Crystal record: B2PN (Pm)

B2PN was modelled from BN (Fmm2) by replacing 50% of the N by P in an ordered pattern, then rearranging the P and N atoms into a pattern of space group Pm.

Method
Structure relaxed by r2SCAN+rVV10 in the program VASP. Also run on that structure: the hybrid HSE06 (Quantum ESPRESSO).

Computing times, on virtual CPUs of a shared Intel Xeon server
Method | k-points | One run
r2SCAN+rVV10 (VASP) | 5×5×4 | not given
rSCAN (GPAW) | 5×5×4 | 16 min on 6 CPUs
B3PW91 (VASP) | 3×3×2 | not given
HSE06 (Quantum ESPRESSO) | 3×3×2 | not given
One run is the wall time to compute the 16-atom cell from scratch, at fixed geometry with those k-points, plus any analysis of its bands, orbitals and charges, which differs between methods.

A machine-learned potential finds that this structure, once disturbed, distorts and gains at least 90 meV per atom. The formation energy's elemental references include orthorhombic P.

Structure
Monoclinic, Pm (No. 6), with a = 5.712 Å, b = 7.030 Å, c = 5.714 Å, β = 119.3°
B 1a (0.883, 0, 0.943), 1b (0.596, 1/2, 0.327), 1a (0.883, 0, 0.442), 1b (0.556, 1/2, 0.745), 1a (0.466, 0, 0.483), 1b (0.056, 1/2, 0.745), 1a (0.466, 0, 0.984), 1b (0.098, 1/2, 0.328)
P 1a (0.254, 0, 0.628), 1b (0.911, 1/2, 0.957), 1a (0.254, 0, 0.129), 1b (0.411, 1/2, 0.957)
N 1b (0.910, 1/2, 0.455), 1a (0.756, 0, 0.628), 1a (0.756, 0, 0.129), 1b (0.411, 1/2, 0.455)

Properties
Band gap (eV): r2SCAN+rVV10 gives 1.84, HSE06 gives 2.27
Formation energy (eV/atom): r2SCAN+rVV10 gives −0.329
Volume per atom (Å³): r2SCAN+rVV10 gives 12.51
Harmonic-mean electron mass (m_e): r2SCAN+rVV10 gives 0.807

In r2SCAN+rVV10 the gap is indirect; the valence edge is mainly P p and B p; the conduction edge is mainly B p. The tight-binding model GFN1-xTB disagrees on the band gap, giving 1.01 eV. TASK in the program GPAW has no result, as it didn't converge within the allowed steps.

Stability
In r2SCAN+rVV10 another ordering, of space group Amm2, lies 10 meV/atom lower.